Relaxed structures: SnSb2Te4

The amount of P in SnSb2Te4 was varied, by putting it in place of one Te atom (3-fold site) in cells of 28 and 7 atoms. In each cell the atoms and the lattice relaxed.

P substituting for Te (3-fold site) in SnSb2Te4 (R-3m), 6.25% P, relaxed in rev-vdW-DF2 (VASP):
{"group": "R3m", "cell": {"a": 8.628, "c": 41.363}, "sites": [["P", "3a", 0, 0, 0.1309], ["Sb", "3a", 0, 0, 0.4274], ["Sb", "3a", 0, 0, 0.5688], ["Sb", "9b", 0.1679, 0.3359, 0.9065], ["Sb", "9b", 0.1796, 0.3592, 0.7641], ["Sn", "3a", 0, 0, 0.9975], ["Sn", "9b", 0.17, 0.34, 0.3353], ["Te", "3a", 0, 0, 0.2871], ["Te", "3a", 0, 0, 0.7126], ["Te", "3a", 0, 0, 0.865], ["Te", "9b", 0.0023, 0.5012, 0.7122], ["Te", "9b", 0.003, 0.5015, 0.1359], ["Te", "9b", 0.0037, 0.5018, 0.2865], ["Te", "9b", 0.0074, 0.5037, 0.8632]]}

P substituting for Te (3-fold site) in SnSb2Te4 (R-3m), 25% P, relaxed in rev-vdW-DF2 (VASP):
7
Lattice="4.1781 0 0 2.089 0 -3.6183 -2.089 13.5509 1.2061" pbc="T T T"
Te 4.178 1.996 -2.412
P 4.178 7.991 -2.412
Sn 4.178 13.456 -2.412
Sb 2.089 4.02 -1.206
Sb 2.089 9.264 -1.206
Te 0 5.832 0
Te 0 11.645 0
